Computed properties of OsPdAs (F-43m)

OsPdAs was modelled from RuPdAs (F-43m) by replacing Ru by Os.

r2SCAN: meta-GGA DFT (our DFT code), gave the structure
HSE06: hybrid DFT (our DFT code), relaxed for itself
PBEsol: plane-wave DFT (our DFT code), relaxed for itself
RPA@r2SCAN: random-phase approximation (VASP), at the r2SCAN geometry

Computing times, on virtual CPUs of a shared Intel Xeon server
Method | k-points | One run
r2SCAN (our DFT code) | 12×12×12 | 2 min on 1 CPU
r2SCAN (VASP) | 12×12×12 | not given
PBEsol (our DFT code) | 12×12×12 | 54 s on 1 CPU
r2SCAN+rVV10 (our DFT code) | 12×12×12 | 1.9 min on 1 CPU
HSE06 (our DFT code) | 10×10×10 | 2 min on 4 CPUs
RPA@r2SCAN (VASP) | n/a | not given
PBEsol+DMFT (w2dynamics) | 18×18×18 | not given
One run is the wall time to compute the 3-atom cell from scratch, at fixed geometry with those k-points, plus any analysis of its bands, orbitals and charges, which differs between methods. The RPA's time for a cell covers about twenty starts of its program, on the primitive cell and several k-meshes, which count as one run. DMFT's k-points and times are for primitive cells, which can have fewer atoms, and one run covers its bands and all the iterations of its loop.

The RPA's numerical error is about 5 meV per atom in a crystal with a clear gap and 15 in one without, or at times three times that, so it doesn't resolve smaller differences. HSE06 tends to make a metal's bands too wide and its moments too large, so a GGA is often nearer to measurement. The density of states is a broadened average over interpolated bands, and can be 20% or more from the value at the Fermi level itself.

Property | Method and value
Formation energy (eV/atom) | r2SCAN gives 0.125, HSE06 gives 0.037, PBEsol gives 0.143, RPA@r2SCAN gives 0.146
Volume per atom (Å³) | r2SCAN gives 15.93, HSE06 gives 15.69, PBEsol gives 15.71
Bulk modulus (GPa) | HSE06 gives 225, PBEsol gives 221
Density of states at E_F (states/eV per atom) | r2SCAN gives 0.40, HSE06 gives 0.32, PBEsol gives 0.41
Shear modulus (GPa) | HSE06 gives 92, PBEsol gives 83
Debye temperature from elasticity (K) | HSE06 gives 352, PBEsol gives 336
Highest phonon at Γ (cm⁻¹) | r2SCAN gives 239, HSE06 gives 246, PBEsol gives 245

It has no band gap in r2SCAN, and the states at the Fermi level are mainly Os d. It has none in HSE06 either. Local-orbital optB88-vdW in the program CP2K disagrees on the formation energy, giving 0.314 eV/atom. Dynamical mean-field theory (PBEsol+DMFT in w2dynamics; U = 5.1 eV and J = 0.7 eV on Pd d; a static U of 2 eV on As p) describes the paramagnet at 600 K. Such results depend on U and J, and some true Mott insulators stay metals. The paramagnet is a Fermi liquid. It has a mass enhancement of 1.0 and no large unscreened d moment.

At 0 K, r2SCAN finds no imaginary vibration at the zone centre. In r2SCAN it is unstable against its elements.

The crystal is cubic (F-43m). Its primitive cell in fractional coordinates:
a, b, c = 4.073, 4.073, 4.073 Å; α, β, γ = 60°, 60°, 60°
As 0.75 0.75 0.75
Os 0 0 0
Pd 0.5 0.5 0.5